Computed properties of Ca2PdPtAu2Al4 (Amm2)

This crystal was built from CaPtAuAl2 (I4mm) by replacing 50% of the Pt by Pd in an ordered pattern.

We optimised the atoms and lattice with plane-wave PBEsol in our DFT code, keeping the symmetry. For comparison we relaxed it with the hybrid HSE06 (our DFT code) and the hybrid HSE12s+SOC (our DFT code).

Computing times, on virtual CPUs of a shared Intel Xeon server
Method | k-points | One run
PBEsol (our DFT code) | 5×6×6 | 1.9 min on 1 CPU
r2SCAN-L (VASP) | 5×6×6 | not given
r2SCAN (our DFT code) | 5×6×6 | 72 s on 1 CPU
HSE06 (our DFT code) | 5×6×6 | 2.1 min on 6 CPUs
HSE12s+SOC (our DFT code) | 5×6×6 | 8.3 min on 16 CPUs
One run is the wall time to compute the 10-atom cell from scratch, at fixed geometry with those k-points, plus any analysis of its bands, orbitals and charges, which differs between methods.

HSE06 tends to make a metal's bands too wide and its moments too large, so a GGA is often nearer to measurement. HSE12s+SOC tends to make a metal's bands too wide and its moments too large, so a GGA is often nearer to measurement. HSE12s is a refit of the screened hybrid HSE06, with more exact exchange of half the range. The density of states is a broadened average over interpolated bands, and can be 20% or more from the value at the Fermi level itself.

Formation energy (eV/atom): PBEsol gives −0.765, HSE06 gives −0.812
Volume per atom (Å³): PBEsol gives 19.27, HSE06 gives 19.76, HSE12s+SOC gives 19.64
Bulk modulus (GPa): PBEsol gives 93, HSE06 gives 85
Density of states within 0.4 eV of E_F (states/eV per atom): PBEsol gives 0.48, HSE06 gives 0.41, HSE12s+SOC gives 0.41
Shear modulus (GPa): PBEsol gives 23, HSE06 gives 20
Debye temperature from elasticity (K): PBEsol gives 217, HSE06 gives 203

It has no band gap in PBEsol. It has none in HSE06 or HSE12s+SOC either.

At 0 K, PBEsol finds no imaginary vibration at the zone centre.

The crystal is orthorhombic (Amm2). Its primitive cell in POSCAR format:
Ca2PdPtAu2Al4
1.0
-4.1139 4.1139 0
-4.1197 -4.1197 0
2.0598 2.0598 5.6862
Al Ca Pd Pt Au
4 2 1 1 2
Direct
0.7502 0.504 0.5122
0.2498 0.0082 0.5122
0.7502 0.0082 0.5122
0.2498 0.504 0.5122
0 0.0011 0.0022
0.5 0.5019 0.0038
0 0.38 0.7601
0.5 0.8759 0.7517
0.5 0.1162 0.2324
0 0.6191 0.2383